Crystal record: Mn2SO4F2 (C2/c)

The starting structure is that of Pb2SO4F2 (C2/c), with Pb replaced by Mn.

Method
VASP relaxed the atoms and the lattice in PBE+U, with PBE PAW potentials (O, F, S, Mn_pv), a 520 eV cutoff, Gaussian smearing of 0.05 eV, U = 3.9 eV on Mn d and 6×6×3 k-points along the computed cell's own vectors. r2SCAN was run once at that geometry, with no U, from the same starting spins. The spins are collinear and spin–orbit coupling is left out, so no moment has an orbital part. An atom's moment is the part within a sphere round it, so the atoms' moments needn't add up to the cell's. In a test, such moments on V to Ni lay typically 0.2 to 0.4 μB from measured ordered moments. In a test, a search of spin orders like the one below ended with antiparallel spins for three in four known antiferromagnets, and with parallel ones for seven in eight ferromagnets.

Computing times, on virtual CPUs of a shared server
Method | k-points | Work | Runs | Total CPU time
PBE+U (VASP) | 6×6×3 | 1 cell of 18 atoms, relaxed | 6 | 3.4 h
r2SCAN (VASP) | 6×6×3 | 1 cell of 18 atoms, fixed geometry | 1 | 70 min
A total includes any relaxation, mostly from another method's geometry, and further runs for band edges, spin states, other properties or references, whose cells and meshes can differ.

The atoms moved far, or the cell changed much in shape, as it relaxed. So its bonds may not be those of the starting structure. The PBE+U formation energy is against the pure elements, each relaxed by the same method but with no U on Mn. It includes the fitted corrections of Wang et al. (2021) that the Materials Project uses: −0.687 eV for each O, −0.462 eV for each F and −1.668 eV for each Mn. In a test on known compounds, such values lay typically 0.05 eV per atom from measured enthalpies, and over 0.18 in one case of ten. It doesn't show whether the crystal is stable against other compounds.

Structure
The crystal is monoclinic (C2/c). Its 18-atom cell in fractional coordinates:
a, b, c = 6.489, 6.489, 8.075 Å; α, β, γ = 112.81°, 112.81°, 40.26°
O 0.9783 0.239 0.8242
O 0.2657 0.7407 0.6022
O 0.2593 0.7343 0.8978
O 0.761 0.0217 0.6758
O 0.0217 0.761 0.1758
O 0.239 0.9783 0.3242
O 0.7407 0.2657 0.1022
O 0.7343 0.2593 0.3978
F 0.6499 0.8349 0.8548
F 0.1651 0.3501 0.6452
F 0.3501 0.1651 0.1452
F 0.8349 0.6499 0.3548
S 0.9379 0.0621 0.25
S 0.0621 0.9379 0.75
Mn 0.6896 0.642 0.0657
Mn 0.3104 0.358 0.9343
Mn 0.358 0.3104 0.4343
Mn 0.642 0.6896 0.5657

Spin moments in μB, in the same order of atoms:
PBE+U: 0.00 0.00 0.00 0.00 0.00 0.00 0.00 0.00 0.01 −0.01 −0.01 0.01 0.00 0.00 4.68 −4.68 −4.68 4.68
r2SCAN: 0.00 0.00 0.00 0.00 0.00 0.00 0.00 0.00 0.01 −0.01 −0.01 0.01 0.00 0.00 4.63 −4.63 −4.63 4.63

Results
Property | Method and value
Net spin moment of the 18-atom cell | PBE+U gives 0.00 μB, r2SCAN gives 0.00 μB
Formation energy | PBE+U gives −2.289 eV/atom
Volume | PBE+U gives 11.12 Å³ per atom

In PBE+U the state given has antiparallel spins that cancel, and a gap at the computed k-points. Its spins started with sizes of 5 μB on Mn. The crystal was first relaxed from a start with parallel spins, and two other patterns of signs were then tried at that geometry. The lower lay 8 meV per atom of Mn below the first state, so it was relaxed in its turn and is the one given. The first had parallel spins, with a net moment of 20.00 μB for this cell. So small a difference leaves the true order open. The relaxation kept the symmetry of the atoms and their starting spins. Any distortions of under 0.02 Å were then averaged out.